Relaxed structures: RbPBr6

Biaxial strain was applied to RbPBr6 in the (001) plane. Positive strain is tensile. Indices refer to the conventional cell of the ordered crystal (C2/m). The atoms and the rest of the lattice relaxed, so that the only stress is the imposed one.

RbPBr6 (C2/m), relaxed in HSE06 (our DFT code):
{"group": "C2/m", "cell": {"a": 11.185, "b": 8.035, "c": 8.461, "beta": 127.96}, "sites": [["Br", "4i", 0.1841, 0.5, 0.4526], ["Br", "8j", 0.1358, 0.2927, 0.7479], ["P", "2d", 0, 0.5, 0.5], ["Rb", "2a", 0, 0, 0]]}

RbPBr6 (C2/m), relaxed in LDA (our DFT code):
{"group": "C2/m", "cell": {"a": 10.301, "b": 7.282, "c": 7.833, "beta": 124.74}, "sites": [["Br", "4i", 0.1978, 0.5, 0.4433], ["Br", "8j", 0.1381, 0.2727, 0.759], ["P", "2d", 0, 0.5, 0.5], ["Rb", "2a", 0, 0, 0]]}

RbPBr6 (C2/m), relaxed in MS1 (VASP):
{"group": "C2/m", "cell": {"a": 11.186, "b": 7.923, "c": 8.348, "beta": 126.76}, "sites": [["Br", "4i", 0.1827, 0.5, 0.4467], ["Br", "8j", 0.1343, 0.2888, 0.7484], ["P", "2d", 0, 0.5, 0.5], ["Rb", "2a", 0, 0, 0]]}

RbPBr6 (C2/m), relaxed in rev-vdW-DF2 (CP2K):
{"group": "C2/m", "cell": {"a": 10.886, "b": 7.376, "c": 8.082, "beta": 124.92}, "sites": [["Br", "4i", 0.1827, 0.5, 0.4282], ["Br", "8j", 0.1393, 0.2699, 0.7538], ["P", "2d", 0, 0.5, 0.5], ["Rb", "2a", 0, 0, 0]]}

RbPBr6 (C2/m), -1.5% biaxial strain in the (001) plane, relaxed in HSE06 (our DFT code):
{"group": "C2/m", "cell": {"a": 11.014, "b": 7.91, "c": 8.413, "beta": 127.05}, "sites": [["Br", "4i", 0.1878, 0.5, 0.4541], ["Br", "8j", 0.134, 0.2894, 0.7468], ["P", "2d", 0, 0.5, 0.5], ["Rb", "2a", 0, 0, 0]]}

RbPBr6 (C2/m), -1.5% biaxial strain in the (001) plane, relaxed in PBEsol (GPAW):
{"group": "C2/m", "cell": {"a": 10.612, "b": 7.613, "c": 7.977, "beta": 125.36}, "sites": [["Br", "4i", 0.1926, 0.5, 0.4425], ["Br", "8j", 0.138, 0.2804, 0.7577], ["P", "2d", 0, 0.5, 0.5], ["Rb", "2a", 0, 0, 0]]}

RbPBr6 (C2/m), -1.5% biaxial strain in the (001) plane, relaxed in r2SCAN (our DFT code):
{"group": "C2/m", "cell": {"a": 10.737, "b": 7.526, "c": 8.276, "beta": 125.5}, "sites": [["Br", "4i", 0.1942, 0.5, 0.4528], ["Br", "8j", 0.1332, 0.2766, 0.7493], ["P", "2d", 0, 0.5, 0.5], ["Rb", "2a", 0, 0, 0]]}

RbPBr6 (C2/m), -1.5% biaxial strain in the (001) plane, relaxed in LDA (our DFT code):
{"group": "C2/m", "cell": {"a": 10.176, "b": 7.139, "c": 7.895, "beta": 124.47}, "sites": [["Br", "4i", 0.2006, 0.5, 0.446], ["Br", "8j", 0.1374, 0.2679, 0.7568], ["P", "2d", 0, 0.5, 0.5], ["Rb", "2a", 0, 0, 0]]}

RbPBr6 (C2/m), -1.5% biaxial strain in the (001) plane, relaxed in MS1 (VASP):
{"group": "C2/m", "cell": {"a": 11.015, "b": 7.808, "c": 8.329, "beta": 126.04}, "sites": [["Br", "4i", 0.1864, 0.5, 0.4486], ["Br", "8j", 0.133, 0.2857, 0.7472], ["P", "2d", 0, 0.5, 0.5], ["Rb", "2a", 0, 0, 0]]}

RbPBr6 (C2/m), +1.5% biaxial strain in the (001) plane, relaxed in HSE06 (our DFT code):
{"group": "C2/m", "cell": {"a": 11.358, "b": 8.151, "c": 8.542, "beta": 128.99}, "sites": [["Br", "4i", 0.1811, 0.5, 0.4527], ["Br", "8j", 0.1377, 0.2957, 0.7489], ["P", "2d", 0, 0.5, 0.5], ["Rb", "2a", 0, 0, 0]]}

RbPBr6 (C2/m), +1.5% biaxial strain in the (001) plane, relaxed in PBEsol (GPAW):
{"group": "C2/m", "cell": {"a": 10.937, "b": 7.844, "c": 7.982, "beta": 126.7}, "sites": [["Br", "4i", 0.1848, 0.5, 0.4377], ["Br", "8j", 0.1405, 0.2867, 0.7605], ["P", "2d", 0, 0.5, 0.5], ["Rb", "2a", 0, 0, 0]]}

RbPBr6 (C2/m), +1.5% biaxial strain in the (001) plane, relaxed in r2SCAN (our DFT code):
{"group": "C2/m", "cell": {"a": 11.065, "b": 7.755, "c": 8.22, "beta": 126.37}, "sites": [["Br", "4i", 0.1849, 0.5, 0.4439], ["Br", "8j", 0.1357, 0.2834, 0.7521], ["P", "2d", 0, 0.5, 0.5], ["Rb", "2a", 0, 0, 0]]}

RbPBr6 (C2/m), +1.5% biaxial strain in the (001) plane, relaxed in LDA (our DFT code):
{"group": "C2/m", "cell": {"a": 10.487, "b": 7.356, "c": 7.783, "beta": 124.99}, "sites": [["Br", "4i", 0.1913, 0.5, 0.4361], ["Br", "8j", 0.1393, 0.275, 0.7601], ["P", "2d", 0, 0.5, 0.5], ["Rb", "2a", 0, 0, 0]]}

RbPBr6 (C2/m), +1.5% biaxial strain in the (001) plane, relaxed in MS1 (VASP):
{"group": "C2/m", "cell": {"a": 11.353, "b": 8.045, "c": 8.379, "beta": 127.56}, "sites": [["Br", "4i", 0.1789, 0.5, 0.4446], ["Br", "8j", 0.136, 0.2921, 0.7496], ["P", "2d", 0, 0.5, 0.5], ["Rb", "2a", 0, 0, 0]]}

RbPBr6 (C2/m), +3% biaxial strain in the (001) plane, relaxed in HSE06 (our DFT code):
{"group": "C2/m", "cell": {"a": 11.532, "b": 8.271, "c": 8.648, "beta": 130.11}, "sites": [["Br", "4i", 0.1781, 0.5, 0.4532], ["Br", "8j", 0.1397, 0.2986, 0.7496], ["P", "2d", 0, 0.5, 0.5], ["Rb", "2a", 0, 0, 0]]}

RbPBr6 (C2/m), +3% biaxial strain in the (001) plane, relaxed in PBEsol (GPAW):
{"group": "C2/m", "cell": {"a": 11.098, "b": 7.96, "c": 8.031, "beta": 127.6}, "sites": [["Br", "4i", 0.1818, 0.5, 0.4375], ["Br", "8j", 0.1419, 0.2897, 0.7617], ["P", "2d", 0, 0.5, 0.5], ["Rb", "2a", 0, 0, 0]]}

RbPBr6 (C2/m), +3% biaxial strain in the (001) plane, relaxed in r2SCAN (our DFT code):
{"group": "C2/m", "cell": {"a": 11.228, "b": 7.87, "c": 8.238, "beta": 127.05}, "sites": [["Br", "4i", 0.1814, 0.5, 0.442], ["Br", "8j", 0.1369, 0.2866, 0.7532], ["P", "2d", 0, 0.5, 0.5], ["Rb", "2a", 0, 0, 0]]}

RbPBr6 (C2/m), +3% biaxial strain in the (001) plane, relaxed in LDA (our DFT code):
{"group": "C2/m", "cell": {"a": 10.638, "b": 7.465, "c": 7.733, "beta": 125.24}, "sites": [["Br", "4i", 0.1867, 0.5, 0.431], ["Br", "8j", 0.1402, 0.2784, 0.7615], ["P", "2d", 0, 0.5, 0.5], ["Rb", "2a", 0, 0, 0]]}

RbPBr6 (C2/m), +3% biaxial strain in the (001) plane, relaxed in MS1 (VASP):
{"group": "C2/m", "cell": {"a": 11.521, "b": 8.164, "c": 8.452, "beta": 128.55}, "sites": [["Br", "4i", 0.1759, 0.5, 0.4444], ["Br", "8j", 0.1377, 0.2951, 0.7506], ["P", "2d", 0, 0.5, 0.5], ["Rb", "2a", 0, 0, 0]]}

RbPBr6 (C2/m), +3% biaxial strain in the (001) plane, relaxed in rev-vdW-DF2 (CP2K):
{"group": "C2/m", "cell": {"a": 11.206, "b": 7.589, "c": 7.921, "beta": 125.07}, "sites": [["Br", "4i", 0.1717, 0.5, 0.4134], ["Br", "8j", 0.1409, 0.2764, 0.7564], ["P", "2d", 0, 0.5, 0.5], ["Rb", "2a", 0, 0, 0]]}

RbPBr6 (C2/m), +3% biaxial strain in the (001) plane, other dimensions held, relaxed in HSE06 (our DFT code):
{"group": "C2/m", "cell": {"a": 11.521, "b": 8.271, "c": 8.551, "beta": 128.68}, "sites": [["Br", "4i", 0.1763, 0.5, 0.4484], ["Br", "8j", 0.1367, 0.2987, 0.7473], ["P", "2d", 0, 0.5, 0.5], ["Rb", "2a", 0, 0, 0]]}

RbPBr6 (C2/m), +3% biaxial strain in the (001) plane, other dimensions held, relaxed in PBEsol (GPAW):
{"group": "C2/m", "cell": {"a": 11.098, "b": 7.96, "c": 8.047, "beta": 126.76}, "sites": [["Br", "4i", 0.1814, 0.5, 0.4371], ["Br", "8j", 0.1397, 0.2896, 0.7591], ["P", "2d", 0, 0.5, 0.5], ["Rb", "2a", 0, 0, 0]]}

RbPBr6 (C2/m), +3% biaxial strain in the (001) plane, other dimensions held, relaxed in r2SCAN (our DFT code):
{"group": "C2/m", "cell": {"a": 11.229, "b": 7.87, "c": 8.32, "beta": 126.67}, "sites": [["Br", "4i", 0.1824, 0.5, 0.4449], ["Br", "8j", 0.1351, 0.2864, 0.7504], ["P", "2d", 0, 0.5, 0.5], ["Rb", "2a", 0, 0, 0]]}

RbPBr6 (C2/m), +3% biaxial strain in the (001) plane, other dimensions held, relaxed in LDA (our DFT code):
{"group": "C2/m", "cell": {"a": 10.643, "b": 7.465, "c": 7.906, "beta": 125.47}, "sites": [["Br", "4i", 0.189, 0.5, 0.4382], ["Br", "8j", 0.1394, 0.2778, 0.7585], ["P", "2d", 0, 0.5, 0.5], ["Rb", "2a", 0, 0, 0]]}

RbPBr6 (C2/m), +3% biaxial strain in the (001) plane, other dimensions held, relaxed in MS1 (VASP):
{"group": "C2/m", "cell": {"a": 11.521, "b": 8.164, "c": 8.434, "beta": 127.55}, "sites": [["Br", "4i", 0.1751, 0.5, 0.4425], ["Br", "8j", 0.1352, 0.295, 0.748], ["P", "2d", 0, 0.5, 0.5], ["Rb", "2a", 0, 0, 0]]}
